Relaxed structures: C6H8I4Hg2N2

Hydrostatic pressure was applied to C6H8I4Hg2N2. The atoms and the lattice relaxed at each pressure.

C6H8I4Hg2N2 (P-1), relaxed in r2SCAN+D3(BJ) (our DFT code):
{"group": "P-1", "cell": {"a": 4.429, "b": 8.41, "c": 10.929, "alpha": 80.24, "beta": 83.47, "gamma": 76.91}, "sites": [["C", "2i", 0.0881, 0.1412, 0.9957], ["C", "2i", 0.1299, 0.0212, 0.1011], ["C", "2i", 0.2694, 0.0469, 0.2117], ["H", "2i", 0.0968, 0.0554, 0.2914], ["H", "2i", 0.1625, 0.2564, 0.9916], ["H", "2i", 0.3597, 0.1595, 0.1937], ["H", "2i", 0.4582, 0.943, 0.2389], ["Hg", "2i", 0.1574, 0.633, 0.3024], ["I", "2i", 0.2347, 0.2322, 0.5247], ["I", "2i", 0.3337, 0.5309, 0.8135], ["N", "2i", 0.0393, 0.8791, 0.1035]]}

C6H8I4Hg2N2 (P-1), relaxed in HSE06+D3 (VASP):
{"group": "P-1", "cell": {"a": 4.503, "b": 8.677, "c": 11.056, "alpha": 79.67, "beta": 83.9, "gamma": 77.3}, "sites": [["C", "2i", 0.0642, 0.1431, 0.9918], ["C", "2i", 0.1235, 0.0302, 0.0977], ["C", "2i", 0.2569, 0.0657, 0.2045], ["H", "2i", 0.0903, 0.0701, 0.2839], ["H", "2i", 0.1188, 0.2603, 0.9841], ["H", "2i", 0.3294, 0.1799, 0.183], ["H", "2i", 0.4532, 0.972, 0.2326], ["Hg", "2i", 0.1703, 0.6459, 0.3051], ["I", "2i", 0.2281, 0.2244, 0.5322], ["I", "2i", 0.3555, 0.5213, 0.8089], ["N", "2i", 0.0565, 0.8864, 0.1039]]}

C6H8I4Hg2N2 (P-1), at 2 GPa, relaxed in r2SCAN+D3(BJ) (our DFT code):
{"group": "P-1", "cell": {"a": 4.241, "b": 7.901, "c": 10.667, "alpha": 80.73, "beta": 83.6, "gamma": 76.78}, "sites": [["C", "2i", 0.1263, 0.1384, 0.9997], ["C", "2i", 0.1344, 0.0109, 0.1068], ["C", "2i", 0.276, 0.0262, 0.2239], ["H", "2i", 0.0871, 0.0445, 0.3019], ["H", "2i", 0.2328, 0.2509, 0.9992], ["H", "2i", 0.3967, 0.1361, 0.21], ["H", "2i", 0.4517, 0.9067, 0.2543], ["Hg", "2i", 0.1188, 0.6084, 0.3031], ["I", "2i", 0.2303, 0.2294, 0.5124], ["I", "2i", 0.3312, 0.5468, 0.8238], ["N", "2i", 0.0064, 0.8715, 0.1051]]}

C6H8I4Hg2N2 (P-1), at 2 GPa, relaxed in rVV10 (our DFT code):
{"group": "P-1", "cell": {"a": 4.297, "b": 7.857, "c": 10.727, "alpha": 79.91, "beta": 83.56, "gamma": 76.54}, "sites": [["C", "2i", 0.1304, 0.1384, 0.9988], ["C", "2i", 0.1393, 0.0076, 0.1064], ["C", "2i", 0.2852, 0.0198, 0.2231], ["H", "2i", 0.0987, 0.0427, 0.3011], ["H", "2i", 0.2399, 0.251, 0.9972], ["H", "2i", 0.4136, 0.1278, 0.2073], ["H", "2i", 0.4535, 0.8958, 0.2553], ["Hg", "2i", 0.1061, 0.5957, 0.304], ["I", "2i", 0.2205, 0.2222, 0.5115], ["I", "2i", 0.3298, 0.5549, 0.8271], ["N", "2i", 0.0067, 0.8682, 0.1058]]}

C6H8I4Hg2N2 (P-1), at 2 GPa, relaxed in r2SCAN+D4 (our DFT code):
{"group": "P-1", "cell": {"a": 4.251, "b": 7.924, "c": 10.684, "alpha": 80.67, "beta": 83.58, "gamma": 76.74}, "sites": [["C", "2i", 0.1246, 0.1384, 0.9996], ["C", "2i", 0.1338, 0.0112, 0.1065], ["C", "2i", 0.2752, 0.0269, 0.2234], ["H", "2i", 0.087, 0.0448, 0.3014], ["H", "2i", 0.2297, 0.2509, 0.999], ["H", "2i", 0.3944, 0.137, 0.2092], ["H", "2i", 0.4517, 0.9081, 0.2537], ["Hg", "2i", 0.1197, 0.61, 0.3026], ["I", "2i", 0.2303, 0.2299, 0.5128], ["I", "2i", 0.3311, 0.546, 0.8231], ["N", "2i", 0.0073, 0.8718, 0.1051]]}

C6H8I4Hg2N2 (P-1), at 2 GPa, relaxed in HSE06+D3 (VASP):
{"group": "P-1", "cell": {"a": 4.284, "b": 7.937, "c": 10.724, "alpha": 80.35, "beta": 83.54, "gamma": 76.68}, "sites": [["C", "2i", 0.1205, 0.1388, 0.9992], ["C", "2i", 0.1322, 0.0117, 0.106], ["C", "2i", 0.2723, 0.0282, 0.2222], ["H", "2i", 0.0852, 0.0473, 0.2996], ["H", "2i", 0.2227, 0.252, 0.9978], ["H", "2i", 0.3915, 0.138, 0.2068], ["H", "2i", 0.4475, 0.9098, 0.2535], ["Hg", "2i", 0.0977, 0.6032, 0.3027], ["I", "2i", 0.2218, 0.2273, 0.5139], ["I", "2i", 0.3448, 0.5434, 0.8208], ["N", "2i", 0.0096, 0.8722, 0.1046]]}

C6H8I4Hg2N2 (P-1), at 4 GPa, relaxed in r2SCAN+D3(BJ) (our DFT code):
{"group": "P-1", "cell": {"a": 4.126, "b": 7.684, "c": 10.523, "alpha": 80.32, "beta": 83.85, "gamma": 76.66}, "sites": [["C", "2i", 0.139, 0.0062, 0.109], ["C", "2i", 0.1407, 0.1379, 0.0008], ["C", "2i", 0.2842, 0.0166, 0.2288], ["H", "2i", 0.0878, 0.0404, 0.3059], ["H", "2i", 0.2596, 0.2496, 0.0013], ["H", "2i", 0.4205, 0.1245, 0.2156], ["H", "2i", 0.4536, 0.8897, 0.2615], ["Hg", "2i", 0.1089, 0.597, 0.3053], ["I", "2i", 0.2181, 0.2263, 0.5078], ["I", "2i", 0.3277, 0.5551, 0.8286], ["N", "2i", 0.0031, 0.1327, 0.8936]]}

C6H8I4Hg2N2 (P-1), at 4 GPa, relaxed in rVV10 (our DFT code):
{"group": "P-1", "cell": {"a": 4.172, "b": 7.682, "c": 10.604, "alpha": 79.69, "beta": 83.58, "gamma": 76.56}, "sites": [["C", "2i", 0.1409, 0.0045, 0.1086], ["C", "2i", 0.1425, 0.1381, 0.9999], ["C", "2i", 0.2869, 0.0137, 0.2279], ["H", "2i", 0.0911, 0.0428, 0.3044], ["H", "2i", 0.2626, 0.2501, 0.9992], ["H", "2i", 0.4308, 0.119, 0.213], ["H", "2i", 0.4479, 0.8836, 0.263], ["Hg", "2i", 0.0968, 0.5891, 0.3054], ["I", "2i", 0.2182, 0.2204, 0.5079], ["I", "2i", 0.3277, 0.5612, 0.8321], ["N", "2i", 0.0033, 0.1346, 0.893]]}

C6H8I4Hg2N2 (P-1), at 4 GPa, relaxed in r2SCAN+D4 (our DFT code):
{"group": "P-1", "cell": {"a": 4.139, "b": 7.693, "c": 10.532, "alpha": 80.37, "beta": 83.75, "gamma": 76.62}, "sites": [["C", "2i", 0.1386, 0.0062, 0.1087], ["C", "2i", 0.1395, 0.1378, 0.0007], ["C", "2i", 0.2835, 0.017, 0.2282], ["H", "2i", 0.0879, 0.0406, 0.3055], ["H", "2i", 0.2576, 0.2495, 0.0012], ["H", "2i", 0.419, 0.1248, 0.2149], ["H", "2i", 0.4527, 0.8903, 0.2608], ["Hg", "2i", 0.1098, 0.5981, 0.3046], ["I", "2i", 0.2203, 0.2266, 0.5083], ["I", "2i", 0.3267, 0.5548, 0.8284], ["N", "2i", 0.0024, 0.1326, 0.8938]]}

C6H8I4Hg2N2 (P-1), at 4 GPa, relaxed in HSE06+D3 (VASP):
{"group": "P-1", "cell": {"a": 4.151, "b": 7.689, "c": 10.615, "alpha": 79.79, "beta": 82.94, "gamma": 76.11}, "sites": [["C", "2i", 0.1252, 0.0078, 0.1097], ["C", "2i", 0.1376, 0.1372, 0.0009], ["C", "2i", 0.2572, 0.0209, 0.2297], ["H", "2i", 0.0541, 0.05, 0.304], ["H", "2i", 0.2541, 0.249, 0.0012], ["H", "2i", 0.3961, 0.1271, 0.2154], ["H", "2i", 0.421, 0.8935, 0.2662], ["Hg", "2i", 0.0588, 0.586, 0.3055], ["I", "2i", 0.2248, 0.2261, 0.5079], ["I", "2i", 0.356, 0.5496, 0.8295], ["N", "2i", 0.014, 0.1303, 0.8933]]}

C6H8I4Hg2N2 (P-1), at 8 GPa, relaxed in r2SCAN+D3(BJ) (our DFT code):
{"group": "P-1", "cell": {"a": 3.927, "b": 7.47, "c": 10.367, "alpha": 80.12, "beta": 85.02, "gamma": 76.68}, "sites": [["C", "2i", 0.1425, 0.0052, 0.112], ["C", "2i", 0.1541, 0.1392, 0.002], ["C", "2i", 0.2922, 0.0135, 0.2349], ["H", "2i", 0.0848, 0.0356, 0.311], ["H", "2i", 0.2861, 0.2508, 0.0037], ["H", "2i", 0.435, 0.1239, 0.2243], ["H", "2i", 0.4696, 0.8822, 0.2682], ["Hg", "2i", 0.13, 0.5948, 0.31], ["I", "2i", 0.2046, 0.2238, 0.5032], ["I", "2i", 0.3114, 0.5612, 0.8333], ["N", "2i", 0.0121, 0.1351, 0.8916]]}

C6H8I4Hg2N2 (P-1), at 8 GPa, relaxed in rVV10 (our DFT code):
{"group": "P-1", "cell": {"a": 3.95, "b": 7.533, "c": 10.399, "alpha": 79.87, "beta": 84.97, "gamma": 76.99}, "sites": [["C", "2i", 0.1462, 0.0055, 0.1116], ["C", "2i", 0.1535, 0.1399, 0.0009], ["C", "2i", 0.2985, 0.0144, 0.2341], ["H", "2i", 0.0928, 0.0349, 0.3114], ["H", "2i", 0.2858, 0.2519, 0.0012], ["H", "2i", 0.4394, 0.126, 0.2227], ["H", "2i", 0.4779, 0.8843, 0.2674], ["Hg", "2i", 0.1386, 0.5921, 0.3106], ["I", "2i", 0.2069, 0.2208, 0.503], ["I", "2i", 0.3026, 0.566, 0.8364], ["N", "2i", 0.0081, 0.1355, 0.8908]]}

C6H8I4Hg2N2 (P-1), at 8 GPa, relaxed in r2SCAN+D4 (our DFT code):
{"group": "P-1", "cell": {"a": 3.933, "b": 7.479, "c": 10.374, "alpha": 80.19, "beta": 84.64, "gamma": 76.66}, "sites": [["C", "2i", 0.1404, 0.005, 0.1118], ["C", "2i", 0.1521, 0.1392, 0.0023], ["C", "2i", 0.2877, 0.0141, 0.2346], ["H", "2i", 0.0796, 0.0362, 0.3109], ["H", "2i", 0.283, 0.2509, 0.0044], ["H", "2i", 0.4294, 0.1248, 0.224], ["H", "2i", 0.4651, 0.8835, 0.2679], ["Hg", "2i", 0.1248, 0.5952, 0.3096], ["I", "2i", 0.2124, 0.2246, 0.503], ["I", "2i", 0.3129, 0.5605, 0.834], ["N", "2i", 0.0122, 0.1354, 0.892]]}
